Cubic Mg4Cu4SnSb3 from first principles

Mg4Cu4SnSb3 was modelled from MgCuSn (F-43m) by replacing 75% of the Sn by Sb in an ordered pattern.

PBEsol: plane-wave DFT (VASP), gave the structure
PET-OMAD-S: machine-learned potential, relaxed for itself

Computing times, on virtual CPUs of a shared Intel Xeon server
Method | k-points | One run
PBEsol (VASP) | 5×5×5 | 93 s on 1 CPU
PET-OMAD-S | n/a | under 1 s on 1 CPU
One run is the wall time to compute the 12-atom cell from scratch, at fixed geometry with those k-points, plus any analysis of its bands, orbitals and charges, which differs between methods.

PBEsol: This metal's shear constants change too much with the k-mesh or smearing to give. The thermal expansion is from quasi-harmonic theory to first order, for the perfect crystal. Against 85 measured crystals, PBEsol's mean coefficient was typically 8% off in insulators and 12% in metals, mostly too low, and one time in ten a quarter off or more. The phonons were computed in supercells, with k-meshes of their own and a smearing of 0.3 eV. The learned potential's expansion is only a rough guide: typically 10% off PBEsol's, and at times a third or more. A metal's electrons add a small part, which the learned potential leaves out. The heat capacity is that of harmonic phonons and any free electrons at the static lattice, with the work of expansion. Against 97 measured crystals, PBEsol's heat capacity was typically 1.5% off, and one time in ten 5% or more.

The crystal is cubic (P-43m). Its primitive cell in extended XYZ format, in Å:
12
Lattice="0 6.1572 0 0 0 6.1572 6.1572 0 0" pbc="T T T"
Mg 1.539 1.539 1.539
Mg 4.618 1.539 4.618
Mg 4.618 4.618 1.539
Mg 1.539 4.618 4.618
Cu 6.152 0.005 0.005
Cu 3.084 0.005 3.073
Cu 3.084 3.073 0.005
Cu 6.152 3.073 3.073
Sb 4.618 4.618 4.618
Sb 1.539 4.618 1.539
Sb 1.539 1.539 4.618
Sn 4.618 1.539 1.539

Formation energy (eV/atom): PBEsol gives −0.268, PET-OMAD-S gives −0.270
Volume per atom (Å³): PBEsol gives 19.45, PET-OMAD-S gives 19.39
Mean linear thermal expansion coefficient at 300 K (10⁻⁶/K): PBEsol gives 16.0, PET-OMAD-S gives 17.7
Heat capacity at constant pressure at 300 K (J/(K·mol of atoms)): PBEsol gives 24.4, PET-OMAD-S gives 24.3

It has no band gap in PBEsol.

At 0 K, PBEsol finds no imaginary vibration at the zone centre.